Relaxed structures: InAlAs2

One point defect at a time was put into InAlAs2: Al vacancy; As vacancy; Al-on-As antisite. The perfect cell has 32 atoms. Its lattice was held, and the atoms relaxed.

A neutral Al vacancy in InAlAs2 (P-4m2), 32-atom cell, relaxed in PBEsol (GPAW):
{"group": "I-42m", "cell": {"a": 11.752, "c": 11.738}, "sites": [["Al", "2a", 0, 0, 0], ["Al", "4c", 0, 0.5, 0], ["Al", "8i", 0.2498, 0.2498, 0.4964], ["As", "8i", 0.115, 0.115, 0.4064], ["As", "8i", 0.1237, 0.1237, 0.88], ["As", "16j", 0.1244, 0.3723, 0.1164], ["In", "16j", 0.0048, 0.2444, 0.2592]]}

A neutral Al-on-As antisite in InAlAs2 (P-4m2), 32-atom cell, spin-polarized, relaxed in PBEsol (GPAW):
{"group": "Fmm2", "cell": {"a": 16.62, "b": 16.62, "c": 11.738}, "sites": [["Al", "4a", 0, 0, 0.5291], ["Al", "8c", 0, 0.1249, 0.1211], ["Al", "8c", 0, 0.1322, 0.632], ["Al", "16e", 0.248, 0.124, 0.6242], ["As", "4a", 0, 0, 0.008], ["As", "8b", 0.25, 0.25, 0.0128], ["As", "8c", 0, 0.2487, 0.0076], ["As", "8d", 0.2416, 0, 0.5063], ["As", "16e", 0.1251, 0.1261, 0.2351], ["As", "16e", 0.1263, 0.1269, 0.7444], ["In", "8d", 0.1137, 0, 0.3652], ["In", "8d", 0.128, 0, 0.8758], ["In", "16e", 0.1266, 0.2477, 0.3767]]}
